Crystal record: Mn3ReO6 (P-1)

The starting structure is Materials Project mp-1105243.

Method
VASP relaxed the atoms and the lattice in PBE+U, with PBE PAW potentials (O, Mn_pv, Re), a 520 eV cutoff, Gaussian smearing of 0.05 eV, U = 3.9 eV on Mn d and 4×4×3 k-points along the computed cell's own vectors. r2SCAN was run once at that geometry, with no U, from the same starting spins. The spins are collinear and spin–orbit coupling is left out, so no moment has an orbital part. An atom's moment is the part within a sphere round it, so the atoms' moments needn't add up to the cell's. In a test, such moments on V to Ni lay typically 0.2 to 0.4 μB from measured ordered moments. In a test, a search of spin orders like the one below ended with antiparallel spins for three in four known antiferromagnets, and with parallel ones for seven in eight ferromagnets.

Computing times, on virtual CPUs of a shared Intel Xeon server
Method | k-points | Work | Runs | Total CPU time
PBE+U (VASP) | 4×4×3 | 1 cell of 20 atoms, relaxed | 10 | 3.6 h
r2SCAN (VASP) | 4×4×3 | 1 cell of 20 atoms, fixed geometry | 1 | 49 min
A total includes any relaxation, mostly from another method's geometry, and further runs for band edges, spin states, other properties or references, whose cells and meshes can differ.

In a metal, r2SCAN tends to overstate moments. The PBE+U formation energy is against the pure elements, each relaxed by the same method but with no U on Mn. It includes the fitted corrections of Wang et al. (2021) that the Materials Project uses: −0.687 eV for each O and −1.668 eV for each Mn. In a test on known compounds, such values lay typically 0.05 eV per atom from measured enthalpies, and over 0.18 in one case of ten. It doesn't show whether the crystal is stable against other compounds.

Structure
The crystal is triclinic, P-1 (No. 2), with a = 5.349 Å, b = 5.462 Å, c = 7.823 Å, α = 90.5°, β = 90.0°, γ = 90.3°. These and the sites are of the conventional cell, and the computed one has 20 atoms.

Element | Site | Position | Spin moment in PBE+U (μB) | Spin moment in r2SCAN (μB)
O | 2i | 0.1591, 0.2014, 0.5754 | 0.00 | 0.02
O | 2i | 0.6550, 0.2990, 0.0763 | 0.03 | 0.06
O | 2i | 0.6912, 0.3291, 0.4461 | −0.01 | −0.02
O | 2i | 0.1914, 0.1691, 0.9464 | −0.01 | −0.01
O | 2i | 0.6197, 0.0742, 0.7667 | 0.01 | 0.01
O | 2i | 0.1204, 0.4268, 0.2663 | 0.00 | 0.01
Mn | 1f | 1/2, 0, 1/2 | 4.53 | 4.38
Mn | 2i | 0.0008, 0.0445, 0.2447 | 4.58 | 4.47
Mn | 1c | 0, 1/2, 0 | 4.54 | 4.41
Mn | 2i | 0.5031, 0.5490, 0.2606 | −4.60 | −4.47
Re | 1g | 0, 1/2, 1/2 | −0.74 | −0.75
Re | 1d | 1/2, 0, 0 | −0.60 | −0.56

Results
Net spin moment of the 20-atom cell: PBE+U gives 8.00 μB, r2SCAN gives 8.00 μB
Formation energy: PBE+U gives −2.000 eV/atom
Volume: PBE+U gives 11.43 Å³ per atom

In PBE+U the state given has antiparallel spins that don't cancel, and no gap or one of under 0.1 eV. Its spins started with sizes of 5 μB on Mn and 1 μB on Re. The crystal was first relaxed from a start with parallel spins, and two other patterns of signs were then tried at that geometry. The lower lay 38 meV per atom of Mn or Re below the first state, so it was relaxed in its turn and is the one given. The first had parallel spins, with a net moment of 31.96 μB for this cell. An order that wasn't tried may lie lower. The relaxation kept the symmetry of the atoms and their starting spins. Any distortions of under 0.02 Å were then averaged out.